Relaxed structures: Co5Al4

Biaxial strain was applied to Co5Al4 in the (001) plane. Positive strain is tensile. The atoms and the rest of the lattice relaxed, so that the only stress is the imposed one.

Co5Al4 (I4/mmm), spin-polarized, relaxed in PBEsol (VASP):
{"group": "I4/mmm", "cell": {"a": 7.591, "c": 3.677}, "sites": [["Al", "8i", 0, 0.3035, 0], ["Co", "2a", 0, 0, 0], ["Co", "8h", 0.165, 0.165, 0.5]]}

Co5Al4 (I4/mmm), -1.5% biaxial strain in the (001) plane, spin-polarized, relaxed in PBEsol (VASP):
{"group": "I4/mmm", "cell": {"a": 7.477, "c": 3.735}, "sites": [["Al", "8i", 0, 0.3044, 0], ["Co", "2a", 0, 0, 0], ["Co", "8h", 0.1648, 0.1648, 0.5]]}

Co5Al4 (I4/mmm), -3% biaxial strain in the (001) plane, spin-polarized, relaxed in PBEsol (VASP):
{"group": "I4/mmm", "cell": {"a": 7.363, "c": 3.806}, "sites": [["Al", "8i", 0, 0.3063, 0], ["Co", "2a", 0, 0, 0], ["Co", "8h", 0.1635, 0.1635, 0.5]]}

Co5Al4 (I4/mmm), -4.5% biaxial strain in the (001) plane, spin-polarized, relaxed in PBEsol (VASP):
{"group": "I4/mmm", "cell": {"a": 7.25, "c": 3.873}, "sites": [["Al", "8i", 0, 0.3081, 0], ["Co", "2a", 0, 0, 0], ["Co", "8h", 0.1628, 0.1628, 0.5]]}

Co5Al4 (I4/mmm), -4.5% biaxial strain in the (001) plane, other dimensions held, spin-polarized, relaxed in PBEsol (VASP):
{"group": "I4/mmm", "cell": {"a": 7.25, "c": 3.677}, "sites": [["Al", "8i", 0, 0.3072, 0], ["Co", "2a", 0, 0, 0], ["Co", "8h", 0.1652, 0.1652, 0.5]]}
